Orthorhombic Al2InGaTe3Se from first principles

Al2InGaTe3Se was built from In3GaTe3Se (Immm; itself made from InTe by substitution) by replacing 66.7% of the In by Al in an ordered pattern.

How was it computed?
We optimised the atoms and lattice with plane-wave r2SCAN in VASP, keeping the symmetry. For comparison we relaxed it with PBEsol (GPAW) and the machine-learned potential SevenNet-l3i5.

Computing times, on virtual CPUs of a shared Intel Xeon server
Method | k-points | One run
r2SCAN (VASP) | 8×8×8 | not given
r2SCAN (GPAW) | 8×8×8 | 6.1 min on 8 CPUs
PBEsol (GPAW) | 8×8×8 | 5 min on 4 CPUs
SevenNet-l3i5 | n/a | under 1 s on 1 CPU
One run is the wall time to compute the 8-atom cell from scratch, at fixed geometry with those k-points, plus any analysis of its bands, orbitals and charges, which differs between methods.

The density of states is a broadened average over interpolated bands, and can be 20% or more from the value at the Fermi level itself.

Where are the atoms?
The crystal is orthorhombic (Immm). Its primitive cell in POSCAR format:
Al2InGaTe3Se
1.0
-2.922 2.9531 5.852
2.922 -2.9531 5.852
2.922 2.9531 -5.852
Ga Se In Al Te
1 1 1 2 3
Direct
0.5 0.5 0
0 0.5 0.5
0 0 0
0.7645 0.2646 0.5
0.2354 0.7355 0.5
0.7455 0.7455 0
0.5 0 0.5
0.2545 0.2545 0

What does the calculation predict?
Property | Method and value
Formation energy (eV/atom) | r2SCAN gives −0.287, PBEsol gives −0.271, SevenNet-l3i5 gives −0.226
Volume per atom (Å³) | r2SCAN gives 25.25, PBEsol gives 24.47, SevenNet-l3i5 gives 25.70
Bulk modulus (GPa) | SevenNet-l3i5 gives 41
Density of states within 0.4 eV of E_F (states/eV per atom) | r2SCAN gives 0.36, PBEsol gives 0.37

It has no band gap in r2SCAN.

What is known of its stability?
At 0 K, SevenNet-l3i5 finds it unstable, with imaginary vibration at the zone centre (down to 87i cm⁻¹).